Computed properties of CsRbTc2F12 (R-3m)

CsRbTc2F12 was built from CsReF6 (R-3m) by replacing Re by Tc, then replacing 50% of the Cs by Rb in an ordered pattern.

We optimised the atoms and lattice with plane-wave r2SCAN in VASP, keeping the symmetry. We then ran the hybrid HSE06 (VASP) on the result. For comparison we relaxed it with the machine-learned potential PET-MAD-S 1.6.

Computing times, on virtual CPUs of a shared Intel Xeon server
Method | k-points | One run
r2SCAN (VASP) | 5×5×5 | not given
HLE17 (VASP) | 5×5×5 | not given
rSCAN (Quantum ESPRESSO) | 5×5×5 | 8.3 min on 16 CPUs
HSE06 (VASP) | 3×3×3 | not given
PET-MAD-S 1.6 | n/a | under 1 s on 1 CPU
One run is the wall time to compute the 16-atom cell from scratch, at fixed geometry with those k-points, plus any analysis of its bands, orbitals and charges, which differs between methods.

Optical values are for the mean permittivity over polarisations, from direct transitions, broadened by 0.1 eV or more, and lack excitons, local fields and phonons. They have a k-mesh of their own (8×8×8), which can leave them a few per cent off. In tests on transparent crystals, the index at 589 nm was typically 11% too high in PBEsol and 6% too high in r2SCAN. In tests on known crystals, the index and extinction at 193 nm were typically 0.1 off, and at times 0.6.

Trigonal, R-3m (No. 166, hexagonal axes), with a = 7.815 Å, c = 15.454 Å
F 18h (0.2264, 0.1132, 0.3123), 18h (0.1115, 0.2229, 0.1698)
Rb 3a (0, 0, 0)
Cs 3b (0, 0, 1/2)
Tc 6c (0, 0, 0.2421)

At 0 K, PET-MAD-S 1.6 finds a vibration that is very soft or unstable.

Band gap (eV): r2SCAN gives 0.00, HSE06 gives 1.24
Formation energy (eV/atom): r2SCAN gives −2.497, PET-MAD-S 1.6 gives −2.492
Volume per atom (Å³): r2SCAN gives 17.03, PET-MAD-S 1.6 gives 17.11
Reflectance at 589 nm (%): r2SCAN gives 7.2
Refractive index at 589 nm: r2SCAN gives 1.73
Extinction coefficient at 193 nm: r2SCAN gives 0.01
Bulk modulus (GPa): PET-MAD-S 1.6 gives 19

It has no band gap in r2SCAN. PBEsol+DMFT in the program w2dynamics has no result, as its self-consistent loop didn't settle.